Crystal record: ZrTaCu2 (Pmma)

ZrTaCu2 was derived from ZrTiCu2 (P21/m; itself made from CuZr by substitution) by replacing Ti by Ta.

Structure relaxed by PBE in the program VASP. Relaxed separately: the machine-learned potential PET-OMat-S.

Computing times, on virtual CPUs of a shared server
Method | k-points | One run
PBE (VASP) | 12×9×4 | 3 min on 4 CPUs
PET-OMat-S | n/a | under 1 s on 1 CPU
One run is the wall time to compute the 8-atom cell from scratch, at fixed geometry with those k-points, plus any analysis of its bands, orbitals and charges, which differs between methods.

A machine-learned potential finds that this structure, once disturbed, distorts and gains at least 9 meV per atom. The density of states is a broadened average over interpolated bands, and can be 20% or more from the value at the Fermi level itself.

Method | Formation energy (eV/atom) | Volume per atom (Å³) | Bulk modulus (GPa) | Density of states at E_F (states/eV per atom)
PBE | 0.051 | 16.37 | n/a | 1.08
PET-OMat-S | 0.031 | 16.27 | 142 | n/a

It has no band gap in PBE, and the states at the Fermi level are mainly Ta d and Zr d.

At 0 K, PET-OMat-S finds it unstable, with imaginary vibration in a supercell of 64 atoms (down to 45i cm⁻¹). In PBE it is unstable against its elements.

The crystal is orthorhombic (Pmma). Its primitive cell in extended XYZ format, in Å:
8
Lattice="3.0718 0 0.0312 0 4.0356 0 -0.1074 0 10.5605" pbc="T T T"
Ta -0.037 1.009 3.626
Ta -0.071 3.027 6.934
Cu -0.007 1.009 0.73
Cu -0.1 3.027 9.83
Cu 1.475 1.009 5.998
Cu 1.489 3.027 4.593
Zr 1.447 1.009 8.799
Zr 1.518 3.027 1.792